Relaxed structures: TaNbAs2P2

In TaNbAs2P2, every As atom was replaced by Si or Bi. Each began in the structure of TaNbAs2P2, and the atoms and the lattice relaxed within its symmetry.

TaNbAs2P2 (Pm), relaxed in PBEsol:
{"group": "Pm", "cell": {"a": 7.628, "b": 3.304, "c": 8.522, "beta": 111.77}, "sites": [["As", "1a", 0.2936, 0, 0.4], ["As", "1a", 0.3956, 0, 0.8707], ["As", "1b", 0.793, 0.5, 0.9], ["As", "1b", 0.8957, 0.5, 0.3704], ["Nb", "1b", 0.4589, 0.5, 0.6549], ["Nb", "1b", 0.5386, 0.5, 0.338], ["P", "1a", 0.6193, 0, 0.1455], ["P", "1a", 0.6952, 0, 0.591], ["P", "1b", 0.1186, 0.5, 0.646], ["P", "1b", 0.1941, 0.5, 0.0905], ["Ta", "1a", 0.0378, 0, 0.8382], ["Ta", "1a", 0.9596, 0, 0.1547]]}

TaNbAs2P2 (Pm), relaxed in r2SCAN:
{"group": "Pm", "cell": {"a": 7.684, "b": 3.355, "c": 8.558, "beta": 111.84}, "sites": [["As", "1a", 0.2966, 0, 0.4], ["As", "1a", 0.396, 0, 0.8711], ["As", "1b", 0.7964, 0.5, 0.9005], ["As", "1b", 0.8967, 0.5, 0.3704], ["Nb", "1b", 0.4587, 0.5, 0.6556], ["Nb", "1b", 0.5394, 0.5, 0.3379], ["P", "1a", 0.6177, 0, 0.1441], ["P", "1a", 0.6931, 0, 0.5914], ["P", "1b", 0.1161, 0.5, 0.645], ["P", "1b", 0.1914, 0.5, 0.0904], ["Ta", "1a", 0.0383, 0, 0.8382], ["Ta", "1a", 0.9596, 0, 0.1553]]}

TaNbAs2P2 (Pm), relaxed in HISS:
{"group": "Pm", "cell": {"a": 7.623, "b": 3.318, "c": 8.489, "beta": 111.77}, "sites": [["As", "1a", 0.2962, 0, 0.4006], ["As", "1a", 0.3962, 0, 0.8718], ["As", "1b", 0.7953, 0.5, 0.9006], ["As", "1b", 0.8963, 0.5, 0.3717], ["Nb", "1b", 0.4591, 0.5, 0.6555], ["Nb", "1b", 0.5391, 0.5, 0.3379], ["P", "1a", 0.6171, 0, 0.1433], ["P", "1a", 0.6935, 0, 0.591], ["P", "1b", 0.1164, 0.5, 0.6435], ["P", "1b", 0.1928, 0.5, 0.0908], ["Ta", "1a", 0.0383, 0, 0.8379], ["Ta", "1a", 0.9596, 0, 0.1554]]}

TaNbSi2P2 (Pm), relaxed in r2SCAN (doubtful: the cell's symmetry or starting geometry may have kept it from a lower structure):
{"group": "Pm", "cell": {"a": 7.997, "b": 3.218, "c": 8.699, "beta": 116.96}, "sites": [["Nb", "1b", 0.4475, 0.5, 0.6448], ["Nb", "1b", 0.5473, 0.5, 0.3445], ["P", "1a", 0.6401, 0, 0.1698], ["P", "1a", 0.684, 0, 0.6141], ["P", "1b", 0.1307, 0.5, 0.6662], ["P", "1b", 0.1874, 0.5, 0.111], ["Si", "1a", 0.2984, 0, 0.3709], ["Si", "1a", 0.384, 0, 0.8589], ["Si", "1b", 0.7942, 0.5, 0.8714], ["Si", "1b", 0.8924, 0.5, 0.3601], ["Ta", "1a", 0.042, 0, 0.8437], ["Ta", "1a", 0.952, 0, 0.1446]]}

TaNbSi2P2 (Pm), relaxed in HISS (doubtful: the cell's symmetry or starting geometry may have kept it from a lower structure):
{"group": "Pm", "cell": {"a": 7.905, "b": 3.164, "c": 8.702, "beta": 116.39}, "sites": [["Nb", "1b", 0.449, 0.5, 0.6432], ["Nb", "1b", 0.5465, 0.5, 0.3454], ["P", "1a", 0.6366, 0, 0.1691], ["P", "1a", 0.6896, 0, 0.613], ["P", "1b", 0.1312, 0.5, 0.6652], ["P", "1b", 0.1909, 0.5, 0.1109], ["Si", "1a", 0.2918, 0, 0.3701], ["Si", "1a", 0.3878, 0, 0.861], ["Si", "1b", 0.7895, 0.5, 0.8703], ["Si", "1b", 0.8928, 0.5, 0.3637], ["Ta", "1a", 0.0439, 0, 0.845], ["Ta", "1a", 0.9505, 0, 0.143]]}

TaNbSi2P2 (Pm), held on the lattice of TaNbAs2P2, relaxed in PBEsol (doubtful: a control may not isolate what it is meant to, or may not be quite as described):
{"group": "Pm", "cell": {"a": 7.627, "b": 3.304, "c": 8.52, "beta": 111.73}, "sites": [["Nb", "1b", 0.4938, 0.5, 0.6734], ["Nb", "1b", 0.5074, 0.5, 0.3121], ["P", "1a", 0.6436, 0, 0.1549], ["P", "1a", 0.6787, 0, 0.549], ["P", "1b", 0.1314, 0.5, 0.6494], ["P", "1b", 0.1789, 0.5, 0.0458], ["Si", "1a", 0.296, 0, 0.4475], ["Si", "1a", 0.384, 0, 0.8704], ["Si", "1b", 0.7955, 0.5, 0.9449], ["Si", "1b", 0.8894, 0.5, 0.3691], ["Ta", "1a", 0.0012, 0, 0.8114], ["Ta", "1a", 0, 0, 0.1719]]}

TaNbSi2P2 (Pm), held on the lattice of TaNbAs2P2, relaxed in r2SCAN (doubtful: a control may not isolate what it is meant to, or may not be quite as described):
{"group": "Pm", "cell": {"a": 7.683, "b": 3.356, "c": 8.555, "beta": 111.8}, "sites": [["Nb", "1b", 0.4889, 0.5, 0.6719], ["Nb", "1b", 0.513, 0.5, 0.315], ["P", "1a", 0.6431, 0, 0.1565], ["P", "1a", 0.6756, 0, 0.5528], ["P", "1b", 0.1266, 0.5, 0.6482], ["P", "1b", 0.1747, 0.5, 0.0487], ["Si", "1a", 0.3004, 0, 0.4448], ["Si", "1a", 0.3835, 0, 0.8687], ["Si", "1b", 0.8021, 0.5, 0.9419], ["Si", "1b", 0.8907, 0.5, 0.3675], ["Ta", "1a", 0.0057, 0, 0.8137], ["Ta", "1a", 0.9959, 0, 0.1703]]}

TaNbSi2P2 (Pm), held on the lattice of TaNbAs2P2, relaxed in HISS (doubtful: a control may not isolate what it is meant to, or may not be quite as described):
{"group": "Pm", "cell": {"a": 7.619, "b": 3.32, "c": 8.487, "beta": 111.72}, "sites": [["Nb", "1b", 0.4951, 0.5, 0.6682], ["Nb", "1b", 0.5088, 0.5, 0.3126], ["P", "1a", 0.6336, 0, 0.1505], ["P", "1a", 0.6818, 0, 0.5511], ["P", "1b", 0.126, 0.5, 0.646], ["P", "1b", 0.1816, 0.5, 0.0501], ["Si", "1a", 0.2897, 0, 0.4519], ["Si", "1a", 0.3948, 0, 0.8725], ["Si", "1b", 0.7922, 0.5, 0.9463], ["Si", "1b", 0.8923, 0.5, 0.3699], ["Ta", "1a", 0.0065, 0, 0.8122], ["Ta", "1a", 0.9977, 0, 0.1688]]}
